Relaxed structures: MgGeP2

In MgGeP2, one Ge atom in 8 was replaced by Mn, As or Au. All runs used one cell of 32 atoms, in which the atoms and the lattice relaxed.

MgGeP2 (I-42d), relaxed in r2SCAN+rVV10:
{"group": "I-42d", "cell": {"a": 5.759, "c": 10.557}, "sites": [["Ge", "4b", 0, 0, 0.5], ["Mg", "4a", 0, 0, 0], ["P", "8d", 0.2197, 0.75, 0.625]]}

Mn substituting for Ge in MgGeP2 (I-42d), 1 in 8, spin-polarized, relaxed in r2SCAN:
{"group": "I-4", "cell": {"a": 8.161, "c": 21.134}, "sites": [["Ge", "2b", 0, 0, 0.5], ["Ge", "2c", 0, 0.5, 0.25], ["Ge", "2d", 0, 0.5, 0.75], ["Ge", "8g", 0.2462, 0.2481, 0.6251], ["Mg", "4e", 0, 0, 0.2492], ["Mg", "4f", 0, 0.5, 0.5], ["Mg", "8g", 0.2453, 0.2473, 0.8771], ["Mn", "2a", 0, 0, 0], ["P", "8g", 0.011, 0.2644, 0.6877], ["P", "8g", 0.0133, 0.7657, 0.4376], ["P", "8g", 0.0168, 0.2658, 0.1868], ["P", "8g", 0.0221, 0.7668, 0.9395]]}

Mn substituting for Ge in MgGeP2 (I-42d), 1 in 8, spin-polarized, relaxed in PBEsol:
{"group": "I-4", "cell": {"a": 8.167, "c": 20.849}, "sites": [["Ge", "2b", 0, 0, 0.5], ["Ge", "2c", 0, 0.5, 0.25], ["Ge", "2d", 0, 0.5, 0.75], ["Ge", "8g", 0.247, 0.2478, 0.625], ["Mg", "4e", 0, 0, 0.2507], ["Mg", "4f", 0, 0.5, 0.5012], ["Mg", "8g", 0.2421, 0.2447, 0.8791], ["Mn", "2a", 0, 0, 0], ["P", "8g", 0.0089, 0.2656, 0.6864], ["P", "8g", 0.0127, 0.7646, 0.4379], ["P", "8g", 0.0161, 0.2647, 0.187], ["P", "8g", 0.0253, 0.7728, 0.9421]]}

Mn substituting for Ge in MgGeP2 (I-42d), 1 in 8, spin-polarized, relaxed in r2SCAN+rVV10:
{"group": "I-4", "cell": {"a": 8.151, "c": 21.017}, "sites": [["Ge", "2b", 0, 0, 0.5], ["Ge", "2c", 0, 0.5, 0.25], ["Ge", "2d", 0, 0.5, 0.75], ["Ge", "8g", 0.2461, 0.2479, 0.6251], ["Mg", "4e", 0, 0, 0.2493], ["Mg", "4f", 0, 0.5, 0], ["Mg", "8g", 0.2448, 0.247, 0.8773], ["Mn", "2a", 0, 0, 0], ["P", "8g", 0.0106, 0.2644, 0.6877], ["P", "8g", 0.0131, 0.7656, 0.4376], ["P", "8g", 0.0167, 0.2657, 0.1868], ["P", "8g", 0.0225, 0.7668, 0.9397]]}

As substituting for Ge in MgGeP2 (I-42d), 1 in 8, relaxed in r2SCAN:
{"group": "I-4", "cell": {"a": 8.163, "c": 21.327}, "sites": [["As", "2a", 0, 0, 0], ["Ge", "2b", 0, 0, 0.5], ["Ge", "2c", 0, 0.5, 0.25], ["Ge", "2d", 0, 0.5, 0.75], ["Ge", "8g", 0.2461, 0.2483, 0.6258], ["Mg", "4e", 0, 0, 0.2476], ["Mg", "4f", 0, 0.5, 0.0017], ["Mg", "8g", 0.2493, 0.2493, 0.3745], ["P", "8g", 0.0134, 0.2629, 0.6891], ["P", "8g", 0.0151, 0.7665, 0.4372], ["P", "8g", 0.0164, 0.7567, 0.9359], ["P", "8g", 0.0165, 0.2666, 0.1867]]}

As substituting for Ge in MgGeP2 (I-42d), 1 in 8, relaxed in PBEsol:
{"group": "I-4", "cell": {"a": 8.17, "c": 21.161}, "sites": [["As", "2a", 0, 0, 0], ["Ge", "2b", 0, 0, 0.5], ["Ge", "2c", 0, 0.5, 0.25], ["Ge", "2d", 0, 0.5, 0.75], ["Ge", "8g", 0.2462, 0.2484, 0.6257], ["Mg", "4e", 0, 0, 0.2475], ["Mg", "4f", 0, 0.5, 0.002], ["Mg", "8g", 0.2492, 0.7504, 0.6254], ["P", "8g", 0.0133, 0.2628, 0.6891], ["P", "8g", 0.0148, 0.7664, 0.4372], ["P", "8g", 0.0162, 0.2666, 0.1866], ["P", "8g", 0.0163, 0.757, 0.9362]]}

As substituting for Ge in MgGeP2 (I-42d), 1 in 8, relaxed in r2SCAN+rVV10:
{"group": "I-4", "cell": {"a": 8.152, "c": 21.217}, "sites": [["As", "2a", 0, 0, 0], ["Ge", "2b", 0, 0, 0.5], ["Ge", "2c", 0, 0.5, 0.25], ["Ge", "2d", 0, 0.5, 0.75], ["Ge", "8g", 0.2461, 0.2483, 0.6257], ["Mg", "4e", 0, 0, 0.2476], ["Mg", "4f", 0, 0.5, 0.0019], ["Mg", "8g", 0.2493, 0.7506, 0.6255], ["P", "8g", 0.0134, 0.2629, 0.6891], ["P", "8g", 0.0149, 0.7665, 0.4372], ["P", "8g", 0.0163, 0.7567, 0.936], ["P", "8g", 0.0164, 0.2666, 0.1867]]}

Au substituting for Ge in MgGeP2 (I-42d), 1 in 8, relaxed in r2SCAN:
{"group": "I-4", "cell": {"a": 8.167, "c": 21.257}, "sites": [["Au", "2a", 0, 0, 0], ["Ge", "2b", 0, 0, 0.5], ["Ge", "2c", 0, 0.5, 0.25], ["Ge", "2d", 0, 0.5, 0.75], ["Ge", "8g", 0.2425, 0.2488, 0.6251], ["Mg", "4e", 0, 0, 0.2472], ["Mg", "4f", 0, 0.5, 0.0027], ["Mg", "8g", 0.248, 0.752, 0.1244], ["P", "8g", 0.0104, 0.2628, 0.6893], ["P", "8g", 0.0137, 0.7674, 0.4371], ["P", "8g", 0.0187, 0.7555, 0.9374], ["P", "8g", 0.0192, 0.2668, 0.1862]]}

Au substituting for Ge in MgGeP2 (I-42d), 1 in 8, relaxed in PBEsol:
{"group": "I-4", "cell": {"a": 8.168, "c": 21.108}, "sites": [["Au", "2a", 0, 0, 0], ["Ge", "2b", 0, 0, 0.5], ["Ge", "2c", 0, 0.5, 0.25], ["Ge", "2d", 0, 0.5, 0.75], ["Ge", "8g", 0.2423, 0.2489, 0.625], ["Mg", "4e", 0, 0, 0.2468], ["Mg", "4f", 0, 0.5, 0.0024], ["Mg", "8g", 0.2474, 0.2479, 0.8757], ["P", "8g", 0.01, 0.2624, 0.6893], ["P", "8g", 0.0133, 0.767, 0.4371], ["P", "8g", 0.0187, 0.7569, 0.9378], ["P", "8g", 0.0191, 0.2668, 0.1861]]}

Au substituting for Ge in MgGeP2 (I-42d), 1 in 8, relaxed in r2SCAN+rVV10:
{"group": "I-4", "cell": {"a": 8.155, "c": 21.148}, "sites": [["Au", "2a", 0, 0, 0], ["Ge", "2b", 0, 0, 0.5], ["Ge", "2c", 0, 0.5, 0.25], ["Ge", "2d", 0, 0.5, 0.75], ["Ge", "8g", 0.2424, 0.2488, 0.6251], ["Mg", "4e", 0, 0, 0.2471], ["Mg", "4f", 0, 0.5, 0.0029], ["Mg", "8g", 0.2477, 0.2478, 0.8756], ["P", "8g", 0.0102, 0.2627, 0.6893], ["P", "8g", 0.0135, 0.7674, 0.437], ["P", "8g", 0.0187, 0.7553, 0.9375], ["P", "8g", 0.0192, 0.2667, 0.1862]]}
